Relaxed structures: CoAl3

In CoAl3, every Al atom was replaced by Ti or Ga. Each began in the structure of CoAl3, and the atoms and the lattice relaxed within its symmetry.

CoAl3 (P4/mmm), relaxed in PBEsol (VASP):
{"group": "P4/mmm", "cell": {"a": 2.731, "c": 7.441}, "sites": [["Al", "1b", 0, 0, 0.5], ["Al", "2h", 0.5, 0.5, 0.2026], ["Co", "1a", 0, 0, 0]]}

CoGa3 (P4/mmm), held on the lattice of CoAl3, relaxed in PBEsol (VASP):
{"group": "P4/mmm", "cell": {"a": 2.731, "c": 7.441}, "sites": [["Co", "1a", 0, 0, 0], ["Ga", "1b", 0, 0, 0.5], ["Ga", "2h", 0.5, 0.5, 0.2038]]}
